Relaxed structures: Ta3NbV2N6

Biaxial strain was applied to Ta3NbV2N6 in the (0001) plane. Positive strain is tensile. Indices refer to the conventional cell of the ordered crystal (P321). The atoms and the rest of the lattice relaxed, so that the only stress is the imposed one.

Ta3NbV2N6 (P321), -1.6% biaxial strain in the (0001) plane, relaxed in PBEsol (VASP):
{"group": "P321", "cell": {"a": 5.02, "c": 5.66}, "sites": [["N", "3e", 0, 0.3995, 0], ["N", "3f", 0, 0.3982, 0.5], ["Nb", "1a", 0, 0, 0], ["Ta", "1b", 0, 0, 0.5], ["Ta", "2d", "1/3", "2/3", 0.7508], ["V", "2d", "1/3", "2/3", 0.2488]]}

Ta3NbV2N6 (P321), -0.8% biaxial strain in the (0001) plane, relaxed in PBEsol (VASP):
{"group": "P321", "cell": {"a": 5.061, "c": 5.636}, "sites": [["N", "3e", 0, 0.3983, 0], ["N", "3f", 0, 0.3968, 0.5], ["Nb", "1a", 0, 0, 0], ["Ta", "1b", 0, 0, 0.5], ["Ta", "2d", "1/3", "2/3", 0.7508], ["V", "2d", "1/3", "2/3", 0.2488]]}

Ta3NbV2N6 (P321), +0.8% biaxial strain in the (0001) plane, relaxed in PBEsol (VASP):
{"group": "P321", "cell": {"a": 5.142, "c": 5.594}, "sites": [["N", "3e", 0, 0.3961, 0], ["N", "3f", 0, 0.3942, 0.5], ["Nb", "1a", 0, 0, 0], ["Ta", "1b", 0, 0, 0.5], ["Ta", "2d", "1/3", "2/3", 0.7508], ["V", "2d", "1/3", "2/3", 0.2488]]}

Ta3NbV2N6 (P321), +1.6% biaxial strain in the (0001) plane, relaxed in PBEsol (VASP):
{"group": "P321", "cell": {"a": 5.183, "c": 5.576}, "sites": [["N", "3e", 0, 0.3951, 0], ["N", "3f", 0, 0.393, 0.5], ["Nb", "1a", 0, 0, 0], ["Ta", "1b", 0, 0, 0.5], ["Ta", "2d", "1/3", "2/3", 0.7508], ["V", "2d", "1/3", "2/3", 0.2488]]}

Ta3NbV2N6 (P321), +1.6% biaxial strain in the (0001) plane, other dimensions held, relaxed in PBEsol (VASP):
{"group": "P321", "cell": {"a": 5.183, "c": 5.614}, "sites": [["N", "3e", 0, 0.3951, 0], ["N", "3f", 0, 0.393, 0.5], ["Nb", "1a", 0, 0, 0], ["Ta", "1b", 0, 0, 0.5], ["Ta", "2d", "1/3", "2/3", 0.7508], ["V", "2d", "1/3", "2/3", 0.2487]]}
